Cd2Zn4SeS5 (P1)

This crystal was built from CdZn2Se3 (Cc) by replacing 83.3% of the Se by S in an ordered pattern.

How was it computed?
The geometry is from HSE06 (our DFT code, 420 eV cutoff). Values from r2SCAN (our DFT code) and the machine-learned potential PET-MAD-S 1.6 follow a separate relaxation.

Computing times, on virtual CPUs of a shared AMD EPYC server
Method | k-points | One run
HSE06 (our DFT code) | 3×3×3 | 94 s on 2 CPUs
r2SCAN (our DFT code) | 4×4×4 | 2.5 min on 1 CPU
SCAN (VASP) | 4×4×4 | not given
MS-B86bl (VASP) | 4×4×4 | not given
G0W0@PBEsol (VASP) | 2×2×2 | not given
evGW0@PBEsol (VASP) | 2×2×2 | not given
PET-MAD-S 1.6 | n/a | under 1 s on 1 CPU
One run is the wall time to compute the 12-atom cell from scratch, at fixed geometry with those k-points, plus any analysis of its bands, orbitals and charges, which differs between methods. Semilocal runs correct the energies, forces and stresses of HSE06 (our DFT code) for a coarse k-mesh, and a single run's time leaves them out.

The formation energy's elemental references include the S8 molecule. The HSE06 k-mesh is coarse, which can put its gap about 0.05 eV off.

What does the calculation predict?
Property | Method and value
Band gap (eV) | HSE06 gives 2.58, r2SCAN gives 2.02
Formation energy (eV/atom) | HSE06 gives −0.887, r2SCAN gives −0.907, PET-MAD-S 1.6 gives −0.926
Volume per atom (Å³) | HSE06 gives 22.18, r2SCAN gives 21.86, PET-MAD-S 1.6 gives 21.84
Bulk modulus (GPa) | PET-MAD-S 1.6 gives 67

In HSE06 the gap is direct. The self-consistent evGW0@PBEsol in the program VASP gives a band gap of 2.61 eV. LDA in the program VASP disagrees on the band gap, giving 1.24 eV.

What is known of its stability?
At 0 K, HSE06 finds no imaginary vibration at the zone centre. Its HSE06 energy of mixing from CdZn2Se3 and CdZn2S3 in the Cc structure is +4 meV/atom.

Where are the atoms?
The crystal is triclinic (P1). Its primitive cell in extended XYZ format, in Å:
12
Lattice="3.4347 -5.98 -0.001 3.4299 5.9773 -0.0005 -2.2548 0.0011 6.4857" pbc="T T T"
Zn 1.183 -0.995 6.417
Zn 2.274 1.068 3.276
Zn 2.282 -3.009 3.28
Zn 3.432 2.941 0.016
Se 3.336 -0.975 2.392
S 2.205 0.997 5.635
S 2.389 -2.878 5.645
S 3.517 2.859 2.396
S 0.057 1.114 2.538
S -1.076 -1.119 5.788
Cd 3.432 -4.953 0.005
Cd 2.367 4.94 3.265